Relaxed structures: PbS

In PbS, one Pb atom in 16 was replaced by Mn, Mo or Au. All runs used one cell of 32 atoms, in which the atoms and the lattice relaxed.

Mn substituting for Pb in PbS (Fm-3m), 1 in 16, spin-polarized, relaxed in r2SCAN (VASP):
{"group": "R3m", "cell": {"a": 16.803, "c": 10.293}, "sites": [["Mn", "3a", 0, 0, 0.9777], ["Pb", "9b", 0.0062, 0.5031, 0.9908], ["Pb", "9b", 0.0827, 0.1654, 0.6691], ["Pb", "9b", 0.1659, 0.083, 0.3314], ["Pb", "18c", 0.0855, 0.4183, 0.6651], ["S", "3a", 0, 0, 0.5017], ["S", "9b", 0.0001, 0.5001, 0.5014], ["S", "9b", 0.0807, 0.1614, 0.1621], ["S", "9b", 0.1505, 0.0753, 0.8514], ["S", "18c", 0.0843, 0.416, 0.1686]]}

Mn substituting for Pb in PbS (Fm-3m), 1 in 16, spin-polarized, relaxed in PBEsol (Quantum ESPRESSO):
{"group": "R3m", "cell": {"a": 16.573, "c": 10.146}, "sites": [["Mn", "3a", 0, 0, 0.0148], ["Pb", "9b", 0.0829, 0.1657, 0.6688], ["Pb", "9b", 0.1651, 0.0825, 0.3302], ["Pb", "9b", 0.1698, 0.3396, 0.3409], ["Pb", "18c", 0.0007, 0.2484, 0.0015], ["S", "3a", 0, 0, 0.4987], ["S", "9b", 0.0745, 0.149, 0.1477], ["S", "9b", 0.158, 0.079, 0.8413], ["S", "9b", 0.1667, 0.3334, 0.8323], ["S", "18c", 0.0009, 0.2504, 0.4989]]}

Mo substituting for Pb in PbS (Fm-3m), 1 in 16, spin-polarized, relaxed in r2SCAN (VASP):
{"group": "Im-3m", "cell": {"a": 11.864}, "sites": [["Mo", "2a", 0, 0, 0], ["Pb", "6b", 0, 0, 0.5], ["Pb", "24h", 0, 0.2482, 0.2482], ["S", "8c", 0.25, 0.25, 0.25], ["S", "12d", 0, 0.25, 0.5], ["S", "12e", 0, 0, 0.2209]]}

Mo substituting for Pb in PbS (Fm-3m), 1 in 16, spin-polarized, relaxed in PBEsol (Quantum ESPRESSO):
{"group": "Im-3m", "cell": {"a": 11.702}, "sites": [["Mo", "2a", 0, 0, 0], ["Pb", "6b", 0, 0, 0.5], ["Pb", "24h", 0, 0.2483, 0.2483], ["S", "8c", 0.25, 0.25, 0.25], ["S", "12d", 0, 0.25, 0.5], ["S", "12e", 0, 0, 0.2182]]}

Au substituting for Pb in PbS (Fm-3m), 1 in 16, relaxed in r2SCAN (VASP):
{"group": "Fmm2", "cell": {"a": 11.895, "b": 16.867, "c": 16.984}, "sites": [["Au", "4a", 0, 0, 0.9143], ["Pb", "4a", 0, 0, 0.2492], ["Pb", "4a", 0, 0, 0.4982], ["Pb", "4a", 0, 0, 0.7386], ["Pb", "8c", 0, 0.2472, 0.2488], ["Pb", "8c", 0, 0.2499, 0.5073], ["Pb", "16e", 0.2445, 0.1207, 0.122], ["Pb", "16e", 0.2493, 0.1259, 0.8761], ["S", "8b", 0.25, 0.25, 0.0025], ["S", "8b", 0.25, 0.25, 0.2577], ["S", "8c", 0, 0.1239, 0.6302], ["S", "8c", 0, 0.1246, 0.3784], ["S", "8c", 0, 0.1288, 0.1318], ["S", "8c", 0, 0.1346, 0.8886], ["S", "8d", 0.2482, 0, 0.5065], ["S", "8d", 0.2499, 0, 0.2514]]}

Au substituting for Pb in PbS (Fm-3m), 1 in 16, relaxed in PBEsol (Quantum ESPRESSO):
{"group": "Fmm2", "cell": {"a": 11.735, "b": 16.672, "c": 16.701}, "sites": [["Au", "4a", 0, 0, 0.9187], ["Pb", "4a", 0, 0, 0.2486], ["Pb", "4a", 0, 0, 0.4993], ["Pb", "4a", 0, 0, 0.7417], ["Pb", "8c", 0, 0.2468, 0.2488], ["Pb", "8c", 0, 0.2489, 0.5068], ["Pb", "16e", 0.2452, 0.1222, 0.1236], ["Pb", "16e", 0.249, 0.1246, 0.8772], ["S", "8b", 0.25, 0.25, 0.003], ["S", "8b", 0.25, 0.25, 0.2536], ["S", "8c", 0, 0.1241, 0.6299], ["S", "8c", 0, 0.1243, 0.3784], ["S", "8c", 0, 0.1281, 0.1306], ["S", "8c", 0, 0.1348, 0.8868], ["S", "8d", 0.2494, 0, 0.0035], ["S", "8d", 0.25, 0, 0.2523]]}
